Relaxed structures: BeCd3SeTe3

In BeCd3SeTe3, every Be atom was replaced by Mg or Hg. Each began in the structure of BeCd3SeTe3, and the atoms and the lattice relaxed within its symmetry.

MgCd3SeTe3 (Cm), relaxed in HSE06:
{"group": "Cm", "cell": {"a": 16.807, "b": 4.552, "c": 7.858, "beta": 117.86}, "sites": [["Cd", "2a", 0.0024, 0, 0.3344], ["Cd", "2a", 0.249, 0, 0.9044], ["Cd", "2a", 0.2577, 0.5, 0.4353], ["Mg", "2a", 0.4895, 0, 0.8244], ["Se", "2a", 0.3141, 0, 0.649], ["Te", "2a", 0.0577, 0, 0.7316], ["Te", "2a", 0.0667, 0.5, 0.2273], ["Te", "2a", 0.3128, 0.5, 0.1437]]}

MgCd3SeTe3 (Cm), relaxed in PBEsol:
{"group": "Cm", "cell": {"a": 16.662, "b": 4.509, "c": 7.775, "beta": 117.77}, "sites": [["Cd", "2a", 0.0028, 0, 0.3345], ["Cd", "2a", 0.2491, 0, 0.9051], ["Cd", "2a", 0.2577, 0.5, 0.4351], ["Mg", "2a", 0.4887, 0, 0.8234], ["Se", "2a", 0.3127, 0, 0.6474], ["Te", "2a", 0.0585, 0, 0.7317], ["Te", "2a", 0.0673, 0.5, 0.2284], ["Te", "2a", 0.3134, 0.5, 0.1443]]}

MgCd3SeTe3 (Cm), relaxed in r2SCAN:
{"group": "Cm", "cell": {"a": 16.799, "b": 4.549, "c": 7.848, "beta": 117.85}, "sites": [["Cd", "2a", 0.0026, 0, 0.3345], ["Cd", "2a", 0.2486, 0, 0.9036], ["Cd", "2a", 0.258, 0.5, 0.4357], ["Mg", "2a", 0.4892, 0, 0.8244], ["Se", "2a", 0.3141, 0, 0.6489], ["Te", "2a", 0.0575, 0, 0.7317], ["Te", "2a", 0.0671, 0.5, 0.2278], ["Te", "2a", 0.3129, 0.5, 0.1433]]}

HgCd3SeTe3 (Cm), relaxed in HSE06:
{"group": "Cm", "cell": {"a": 16.905, "b": 4.572, "c": 7.901, "beta": 117.83}, "sites": [["Cd", "2a", 0.0015, 0, 0.3323], ["Cd", "2a", 0.2426, 0, 0.9212], ["Cd", "2a", 0.2493, 0.5, 0.4023], ["Hg", "2a", 0.0055, 0.5, 0.8426], ["Se", "2a", 0.1878, 0.5, 0.0212], ["Te", "2a", 0.1894, 0, 0.5212], ["Te", "2a", 0.4336, 0, 0.1017], ["Te", "2a", 0.4402, 0.5, 0.6076]]}

HgCd3SeTe3 (Cm), relaxed in PBEsol:
{"group": "Cm", "cell": {"a": 16.735, "b": 4.526, "c": 7.815, "beta": 117.82}, "sites": [["Cd", "2a", 0.2504, 0, 0.5977], ["Cd", "2a", 0.2577, 0.5, 0.0787], ["Cd", "2a", 0.4981, 0.5, 0.6679], ["Hg", "2a", 0.4945, 0, 0.157], ["Se", "2a", 0.3122, 0, 0.9788], ["Te", "2a", 0.0599, 0, 0.3933], ["Te", "2a", 0.0669, 0.5, 0.8978], ["Te", "2a", 0.3103, 0.5, 0.4787]]}

HgCd3SeTe3 (Cm), relaxed in r2SCAN:
{"group": "Cm", "cell": {"a": 16.902, "b": 4.571, "c": 7.891, "beta": 117.81}, "sites": [["Cd", "2a", 0.2502, 0, 0.598], ["Cd", "2a", 0.2581, 0.5, 0.0794], ["Cd", "2a", 0.4981, 0.5, 0.6678], ["Hg", "2a", 0.4946, 0, 0.1563], ["Se", "2a", 0.3119, 0, 0.9788], ["Te", "2a", 0.0596, 0, 0.3927], ["Te", "2a", 0.0671, 0.5, 0.8977], ["Te", "2a", 0.3103, 0.5, 0.4793]]}
